Relaxed structures: Hf2CoCu3Al2

In Hf2CoCu3Al2, one Cu atom in 12 (next to 3 Al, 3 Co, 1 Cu and 4 Hf) was replaced by Ni or Cd. All runs used one cell of 32 atoms, in which the atoms and the lattice relaxed.

Hf2CoCu3Al2 (P3m1), relaxed in SOGGA11 (VASP):
{"group": "P3m1", "cell": {"a": 4.225, "c": 8.202}, "sites": [["Al", "1c", "2/3", "1/3", 0.2634], ["Al", "1c", "2/3", "1/3", 0.7502], ["Co", "1a", 0, 0, 0.323], ["Cu", "1a", 0, 0, 0.6544], ["Cu", "1b", "1/3", "2/3", 0.1544], ["Cu", "1b", "1/3", "2/3", 0.8328], ["Hf", "1a", 0, 0, 0.0006], ["Hf", "1b", "1/3", "2/3", 0.4823]]}

Ni substituting for Cu (next to 3 Al, 3 Co, 1 Cu and 4 Hf) in Hf2CoCu3Al2 (P3m1), 1 in 12, relaxed in r2SCAN (our DFT code):
{"group": "P3m1", "cell": {"a": 8.252, "c": 7.977}, "sites": [["Al", "1a", 0, 0, 0.2465], ["Al", "1a", 0, 0, 0.7421], ["Al", "3d", 0.0016, 0.5008, 0.7415], ["Al", "3d", 0.5009, 0.0019, 0.255], ["Co", "1c", "2/3", "1/3", 0.6762], ["Co", "3d", 0.1661, 0.3322, 0.6732], ["Cu", "1b", "1/3", "2/3", 0.1756], ["Cu", "1c", "2/3", "1/3", 0.3447], ["Cu", "3d", 0.1664, 0.3328, 0.3412], ["Cu", "3d", 0.3325, 0.1662, 0.8455], ["Cu", "3d", 0.3329, 0.1664, 0.1669], ["Hf", "1b", "1/3", "2/3", 0.5182], ["Hf", "1c", "2/3", "1/3", 0.0004], ["Hf", "3d", 0.1721, 0.3442, 0.9968], ["Hf", "3d", 0.3311, 0.1656, 0.5162], ["Ni", "1b", "1/3", "2/3", 0.8429]]}

Ni substituting for Cu (next to 3 Al, 3 Co, 1 Cu and 4 Hf) in Hf2CoCu3Al2 (P3m1), 1 in 12, relaxed in PBEsol (our DFT code):
{"group": "P3m1", "cell": {"a": 8.235, "c": 7.911}, "sites": [["Al", "1a", 0, 0, 0.2459], ["Al", "1a", 0, 0, 0.7438], ["Al", "3d", 0.0014, 0.5007, 0.7417], ["Al", "3d", 0.5009, 0.0018, 0.2552], ["Co", "1c", "2/3", "1/3", 0.6755], ["Co", "3d", 0.1661, 0.3322, 0.6728], ["Cu", "1b", "1/3", "2/3", 0.1745], ["Cu", "1c", "2/3", "1/3", 0.3455], ["Cu", "3d", 0.1664, 0.3328, 0.3418], ["Cu", "3d", 0.3326, 0.1663, 0.8458], ["Cu", "3d", 0.333, 0.1665, 0.1664], ["Hf", "1b", "1/3", "2/3", 0.5176], ["Hf", "1c", "2/3", "1/3", 0.0005], ["Hf", "3d", 0.1718, 0.3437, 0.997], ["Hf", "3d", 0.3308, 0.1654, 0.5155], ["Ni", "1b", "1/3", "2/3", 0.8433]]}

Ni substituting for Cu (next to 3 Al, 3 Co, 1 Cu and 4 Hf) in Hf2CoCu3Al2 (P3m1), 1 in 12, relaxed in SOGGA11 (VASP):
{"group": "P3m1", "cell": {"a": 8.438, "c": 8.203}, "sites": [["Al", "1a", 0, 0, 0.2468], ["Al", "1a", 0, 0, 0.7379], ["Al", "3d", 0.0021, 0.501, 0.7391], ["Al", "3d", 0.5012, 0.0023, 0.2534], ["Co", "1c", "2/3", "1/3", 0.6784], ["Co", "3d", 0.1659, 0.3319, 0.6739], ["Cu", "1b", "1/3", "2/3", 0.1746], ["Cu", "1c", "2/3", "1/3", 0.3471], ["Cu", "3d", 0.1664, 0.3329, 0.3424], ["Cu", "3d", 0.3323, 0.1662, 0.1658], ["Cu", "3d", 0.3324, 0.1662, 0.8468], ["Hf", "1b", "1/3", "2/3", 0.5211], ["Hf", "1c", "2/3", "1/3", 0.9997], ["Hf", "3d", 0.1726, 0.3451, 0.9949], ["Hf", "3d", 0.3316, 0.1658, 0.519], ["Ni", "1b", "1/3", "2/3", 0.844]]}

Ni substituting for Cu (next to 3 Al, 3 Co, 1 Cu and 4 Hf) in Hf2CoCu3Al2 (P3m1), 1 in 12, relaxed in HSE06 (our DFT code):
{"group": "P3m1", "cell": {"a": 8.282, "c": 8.012}, "sites": [["Al", "1a", 0, 0, 0.2437], ["Al", "1a", 0, 0, 0.74], ["Al", "3d", 0.0015, 0.5008, 0.7378], ["Al", "3d", 0.5013, 0.0027, 0.2549], ["Co", "1c", "2/3", "1/3", 0.6777], ["Co", "3d", 0.1662, 0.3325, 0.6742], ["Cu", "1b", "1/3", "2/3", 0.1774], ["Cu", "1c", "2/3", "1/3", 0.3462], ["Cu", "3d", 0.1664, 0.3328, 0.3411], ["Cu", "3d", 0.3323, 0.1661, 0.8465], ["Cu", "3d", 0.3328, 0.1664, 0.1675], ["Hf", "1b", "1/3", "2/3", 0.521], ["Hf", "1c", "2/3", "1/3", 0.9988], ["Hf", "3d", 0.1734, 0.3469, 0.9943], ["Hf", "3d", 0.3297, 0.1648, 0.5199], ["Ni", "1b", "1/3", "2/3", 0.8419]]}

Cd substituting for Cu (next to 3 Al, 3 Co, 1 Cu and 4 Hf) in Hf2CoCu3Al2 (P3m1), 1 in 12, relaxed in r2SCAN (our DFT code):
{"group": "P3m1", "cell": {"a": 8.314, "c": 8.033}, "sites": [["Al", "1a", 0, 0, 0.2582], ["Al", "1a", 0, 0, 0.7379], ["Al", "3d", 0.001, 0.5005, 0.2511], ["Al", "3d", 0.504, 0.0079, 0.7271], ["Cd", "1b", "1/3", "2/3", 0.8594], ["Co", "1c", "2/3", "1/3", 0.6725], ["Co", "3d", 0.1663, 0.3326, 0.6784], ["Cu", "1b", "1/3", "2/3", 0.1762], ["Cu", "1c", "2/3", "1/3", 0.3444], ["Cu", "3d", 0.1675, 0.335, 0.3455], ["Cu", "3d", 0.3369, 0.1684, 0.8409], ["Cu", "3d", 0.3393, 0.1696, 0.1704], ["Hf", "1b", "1/3", "2/3", 0.5117], ["Hf", "1c", "2/3", "1/3", 0.9988], ["Hf", "3d", 0.1539, 0.3079, 0.0062], ["Hf", "3d", 0.3304, 0.1652, 0.5126]]}

Cd substituting for Cu (next to 3 Al, 3 Co, 1 Cu and 4 Hf) in Hf2CoCu3Al2 (P3m1), 1 in 12, relaxed in PBEsol (our DFT code):
{"group": "P3m1", "cell": {"a": 8.298, "c": 7.961}, "sites": [["Al", "1a", 0, 0, 0.2589], ["Al", "1a", 0, 0, 0.7371], ["Al", "3d", 0.0078, 0.5039, 0.7292], ["Al", "3d", 0.5005, 0.001, 0.25], ["Cd", "1c", "2/3", "1/3", 0.8588], ["Co", "1b", "1/3", "2/3", 0.6721], ["Co", "3d", 0.3324, 0.1662, 0.6778], ["Cu", "1b", "1/3", "2/3", 0.344], ["Cu", "1c", "2/3", "1/3", 0.1763], ["Cu", "3d", 0.168, 0.3361, 0.8417], ["Cu", "3d", 0.1691, 0.3383, 0.1695], ["Cu", "3d", 0.3349, 0.1674, 0.3464], ["Hf", "1b", "1/3", "2/3", 0.9988], ["Hf", "1c", "2/3", "1/3", 0.511], ["Hf", "3d", 0.1659, 0.3317, 0.5122], ["Hf", "3d", 0.3098, 0.1549, 0.0061]]}

Cd substituting for Cu (next to 3 Al, 3 Co, 1 Cu and 4 Hf) in Hf2CoCu3Al2 (P3m1), 1 in 12, relaxed in SOGGA11 (VASP):
{"group": "P3m1", "cell": {"a": 8.501, "c": 8.253}, "sites": [["Al", "1b", "1/3", "2/3", 0.2531], ["Al", "1b", "1/3", "2/3", 0.7371], ["Al", "3d", 0.3256, 0.1628, 0.7255], ["Al", "3d", 0.3342, 0.1671, 0.2494], ["Cd", "1c", "2/3", "1/3", 0.858], ["Co", "1a", 0, 0, 0.6741], ["Co", "3d", 0.0009, 0.5004, 0.679], ["Cu", "1a", 0, 0, 0.3472], ["Cu", "1c", "2/3", "1/3", 0.1743], ["Cu", "3d", 0.1636, 0.3271, 0.1694], ["Cu", "3d", 0.1649, 0.3299, 0.8422], ["Cu", "3d", 0.5007, 0.0013, 0.347], ["Hf", "1a", 0, 0, 0.9984], ["Hf", "1c", "2/3", "1/3", 0.5129], ["Hf", "3d", 0.0247, 0.5123, 0.0056], ["Hf", "3d", 0.1686, 0.3373, 0.5154]]}

Cd substituting for Cu (next to 3 Al, 3 Co, 1 Cu and 4 Hf) in Hf2CoCu3Al2 (P3m1), 1 in 12, relaxed in HSE06 (our DFT code):
{"group": "P3m1", "cell": {"a": 8.344, "c": 8.068}, "sites": [["Al", "1c", "2/3", "1/3", 0.2655], ["Al", "1c", "2/3", "1/3", 0.7439], ["Al", "3d", 0.1662, 0.3324, 0.7506], ["Al", "3d", 0.1706, 0.3413, 0.2746], ["Cd", "1a", 0, 0, 0.1408], ["Co", "1b", "1/3", "2/3", 0.326], ["Co", "3d", 0.334, 0.167, 0.3203], ["Cu", "1a", 0, 0, 0.8235], ["Cu", "1b", "1/3", "2/3", 0.6545], ["Cu", "3d", 0.0036, 0.5018, 0.1586], ["Cu", "3d", 0.0058, 0.5029, 0.8288], ["Cu", "3d", 0.3316, 0.1658, 0.6541], ["Hf", "1a", 0, 0, 0.4859], ["Hf", "1b", "1/3", "2/3", 0.0029], ["Hf", "3d", 0.3582, 0.1791, 0.9954], ["Hf", "3d", 0.5016, 0.0032, 0.4846]]}
